Relaxed structures: Pt10SeS7

In Pt10SeS7, every Pt atom was replaced by Ti, Ni or Pd. Each began in the structure of Pt10SeS7, and the atoms and the lattice relaxed within its symmetry.

Ni10SeS7 (P1), relaxed in PBEsol:
18
Lattice="5.9993 -0.0186 -0.1158 -0.0133 4.0572 0.0092 -2.2281 0.0272 9.8766" pbc="T T T"
Ni 1.984 1.326 0.017
Ni 0.005 4.045 0.044
S 5.195 1.462 1.201
S 2.693 3.765 1.322
Ni 0.945 2.62 1.87
Ni 3.983 0.623 2.933
S 2.209 1.718 3.506
S -0.332 3.462 3.568
Ni 2.944 3.39 4.761
Ni 0.838 0.624 4.882
Ni -1.106 2.043 4.954
S 4.02 0.591 6.155
Se 1.528 2.342 6.248
Ni -0.283 3.539 6.862
Ni 2.864 1.395 7.973
S 1.069 0.312 8.464
S -1.419 2.62 8.582
Ni 1.793 2.75 9.771

Pd10SeS7 (P1), relaxed in PBEsol:
18
Lattice="6.4503 -0.0145 -0.0102 -0.0103 4.4179 -0.0038 -2.2081 -0.004 10.4493" pbc="T T T"
Pd 2.159 1.434 0.005
Pd 4.328 2.962 0.006
Pd 0.016 4.407 0.024
S 5.614 1.603 1.396
S 2.953 4.216 1.486
Pd 1.065 2.897 1.905
Pd 4.3 0.713 3.283
S 2.393 2 3.717
S -0.295 3.794 3.765
Pd 0.987 0.703 5.168
Pd 5.331 2.2 5.206
Pd 3.214 3.672 5.17
S 4.45 0.606 6.616
Se 1.816 2.391 6.731
Pd -0.142 3.77 7.153
Pd 3.226 1.471 8.59
S 1.313 0.175 8.961
S -1.336 2.797 9.06

Ti10SeS7 (P1), held on the lattice of Pt10SeS7, relaxed in r2SCAN:
18
Lattice="6.4574 -0.0128 0.0146 -0.009 4.5015 -0.0036 -2.1705 -0.004 10.5844" pbc="T T T"
Ti 6.147 4.271 0.376
Ti 3.305 3.148 0.5
S 5.332 1.998 1.006
S 1.723 4.295 1.845
Ti 0.915 2.061 2.283
Ti 3.931 0.675 2.531
S 5.622 3.915 3.869
S 2.562 1.896 4.085
Ti 1.612 4.162 4.371
Ti -0.18 1.694 4.984
Ti 3.995 3.471 5.584
Se 1.481 2.88 6.701
S 4.602 1.152 6.757
Ti 0.448 0.558 7.443
Ti 3.34 2.134 9.011
S -0.844 3.283 9.257
S 2.171 4.476 9.299
Ti -0.134 1.035 10.173

Ti10SeS7 (P1), held on the lattice of Pt10SeS7, relaxed in PBEsol:
18
Lattice="6.424 -0.0144 0.0211 -0.0102 4.471 -0.0055 -2.1484 -0.0078 10.4582" pbc="T T T"
Ti 6.137 4.215 0.387
Ti 3.288 3.119 0.486
S 5.318 1.969 0.958
S 1.729 4.269 1.84
Ti 0.9 2.049 2.276
Ti 3.923 0.695 2.505
S 5.612 3.866 3.807
S 2.545 1.885 4.066
Ti 1.591 4.131 4.341
Ti -0.207 1.659 4.927
Ti 4.007 3.436 5.545
Se 1.465 2.861 6.642
S 4.56 1.165 6.687
Ti 0.419 0.561 7.384
Ti 3.335 2.116 8.826
S -0.819 3.275 9.122
S 2.188 4.436 9.182
Ti -0.121 1.027 10.068
